Relaxed structures: MgGa5

Films of MgGa5 were cut with (010), (100) or (110) faces. Each has the bulk's composition, and bare surfaces. Indices refer to the conventional cell of the ordered crystal (C2/m). On the cubic axes of the simpler crystal in which Mg and Ga aren't told apart, (010) is of the type {100}, (100) is of the type {110} and (110) is of the type {311}. The in-plane lattice was held at the bulk's, and all atoms relaxed.

The (010) surface of MgGa5 (C2/m), 8.0 Å film, relaxed in PBEsol:
24
Lattice="9.4705 0.0032 0 -1.6227 5.6368 0 0 0 19.0144" pbc="T T F"
Ga 4.735 0.002 6.399
Ga 7.55 0.941 6.374
Ga 0.297 4.699 6.374
Ga 0.835 1.931 6.534
Mg 3.924 2.82 6.475
Ga 7.013 3.709 6.534
Ga 2.829 0.896 8.423
Ga 5.019 4.744 8.423
Ga 5.818 1.799 8.458
Ga 2.03 3.841 8.458
Mg 0 0 8.594
Ga -0.811 2.818 8.614
Ga 4.735 0.002 10.4
Mg 3.924 2.82 10.42
Ga 7.577 1.024 10.557
Ga 1.095 1.924 10.591
Ga 6.753 3.716 10.591
Ga 0.271 4.616 10.557
Mg 0 0 12.54
Ga 3.089 0.889 12.481
Ga 4.759 4.751 12.481
Ga 5.844 1.883 12.64
Ga -0.811 2.818 12.616
Ga 2.004 3.758 12.64

The (100) surface of MgGa5 (C2/m), 9.1 Å film, relaxed in PBEsol:
12
Lattice="4.0103 0 0 0 5.8658 0 0 0 20.6751" pbc="T T F"
Ga 0 2.831 6.769
Ga 0 0.02 6.97
Ga 2.005 1.446 7.963
Mg 2.005 4.311 8.154
Ga 0 2.648 9.592
Ga 0 5.609 9.78
Ga 2.005 1.257 10.895
Ga 2.005 4.217 11.083
Mg 0 2.555 12.521
Ga 0 5.419 12.712
Ga 2.005 0.98 13.705
Ga 2.005 4.034 13.907

The (110) surface of MgGa5 (C2/m), 11.0 Å film, relaxed in PBEsol:
18
Lattice="5.8658 -0.0014 0 -1.6233 4.9734 0 0 0 22.7894" pbc="T T F"
Ga 2.91 3.503 6.694
Ga 0.009 3.808 6.693
Mg -0.041 1.101 7.514
Ga 2.934 0.982 7.731
Ga 1.477 3.311 9.023
Ga 4.37 3.451 9.039
Ga 1.487 0.803 10.155
Ga 4.396 0.843 10.184
Mg -0.001 3.234 11.395
Ga 2.932 3.233 11.395
Ga 0.135 0.692 12.634
Ga 3.092 0.65 12.605
Ga 1.495 3.015 13.751
Ga 4.387 3.155 13.766
Ga 4.553 0.511 15.059
Mg 1.663 0.394 15.276
Ga -0.011 2.66 16.096
Ga 2.955 2.964 16.095
